Computed properties of Ag7AuCuSn2 (Cm)

This crystal was derived from Au8CuSn2 (C2/m) by replacing 87.5% of the Au by Ag in an ordered pattern.

The geometry is from r2SCAN (our DFT code, 500 eV cutoff) under symmetry constraints. Values from the hybrid HSE06 (our DFT code) and PBEsol (our DFT code) follow a separate relaxation.

Computing times, on virtual CPUs of a shared AMD EPYC server
Method | k-points | One run
r2SCAN (our DFT code) | 8×8×5 | 2.8 min on 2 CPUs
r2SCAN (VASP) | 8×8×5 | not given
PBEsol (our DFT code) | 8×8×5 | 3.5 min on 1 CPU
r2SCAN+SOC (our DFT code) | 8×8×5 | 4.8 min on 8 CPUs
HSEsol (our DFT code) | 8×8×5 | 90 s on 16 CPUs
HSE06 (our DFT code) | 8×8×5 | 2.4 min on 16 CPUs
One run is the wall time to compute the 11-atom cell from scratch, at fixed geometry with those k-points, plus any analysis of its bands, orbitals and charges, which differs between methods.

An atom moved by 0.8 Å as the cell relaxed, so its bonds may not be those that it was built with. The cell's proportions changed by 34% as it relaxed. HSE06 tends to make a metal's bands too wide and its moments too large, so a GGA is often nearer to measurement. The density of states is a broadened average over interpolated bands, and can be 20% or more from the value at the Fermi level itself.

data_Ag7AuCuSn2
_symmetry_space_group_name_H-M 'Cm'
_symmetry_Int_Tables_number 8
_cell_length_a 14.879
_cell_length_b 4.157
_cell_length_c 6.634
_cell_angle_alpha 90
_cell_angle_beta 107.04
_cell_angle_gamma 90
loop_
_atom_site_label
_atom_site_fract_x
_atom_site_fract_y
_atom_site_fract_z
Cu1 0.0015 0 0.0032
Sn1 0.6332 0 0.1796
Sn2 0.3656 0 0.8213
Ag1 0.9133 0 0.5503
Ag2 0.0868 0 0.451
Ag3 0.8216 0 0.0966
Ag4 0.1771 0 0.9049
Au1 0.7256 0 0.6331
Ag5 0.2761 0 0.3631
Ag6 0.5445 0 0.7262
Ag7 0.4547 0 0.2705

At 0 K, the machine-learned potential PET-OMat-S finds no imaginary vibration in a supercell of 22 atoms. In r2SCAN it is unstable against its elements.

Property | r2SCAN | HSE06 | PBEsol
Formation energy (eV/atom) | 0.033 | −0.009 | −0.019
Volume per atom (Å³) | 17.83 | 18.12 | 17.25
Density of states within 0.4 eV of E_F (states/eV per atom) | 0.28 | 0.25 | 0.28

It has no band gap in r2SCAN. It has none in HSEsol or HSE06 either.